Relaxed structures: NiSi

In NiSi, one Si atom in 16 was replaced by Al or Ga. All runs used one cell of 32 atoms, in which the atoms and the lattice relaxed.

Al substituting for Si in NiSi (Pnma), 1 in 16, relaxed in PBEsol (doubtful: the k-mesh, or the interpolation on it, may be too coarse):
32
Lattice="-5.1063 0 -5.5052 5.0996 0 -5.499 5.1029 -6.7515 0.0031" pbc="T T T"
Ni -0.057 -0.857 -9.967
Ni 2.505 -4.22 -9.3
Si 5.999 -5.91 -8.744
Si 0.91 -2.538 -8.725
Si 4.177 -4.22 -7.767
Si -0.916 -0.856 -7.78
Ni 7.665 -5.953 -7.223
Ni 2.606 -5.914 -7.218
Ni 2.606 -2.526 -7.218
Ni 5.136 -5.917 -6.537
Ni 0.086 -2.453 -6.497
Ni 5.136 -2.523 -6.537
Si 1.611 -4.22 -6.007
Si 6.75 -4.22 -6.028
Si -3.453 -0.851 -5.959
Si 1.65 -0.837 -5.956
Si 3.468 -5.889 -4.998
Si 8.567 -5.914 -5.038
Si 3.468 -2.551 -4.998
Si -1.639 -2.526 -5.044
Ni -0.068 -4.22 -4.49
Ni 5.082 -4.22 -4.498
Ni -0.054 -0.831 -4.465
Ni 2.457 -4.22 -3.805
Ni -2.603 -0.85 -3.78
Ni 2.5 -0.838 -3.777
Si 6.016 -5.902 -3.22
Si 0.9 -2.53 -3.245
Si -0.913 -0.832 -2.278
Al 4.192 -4.22 -2.201
Ni 2.566 -2.487 -1.724
Ni 5.192 -5.987 -0.992
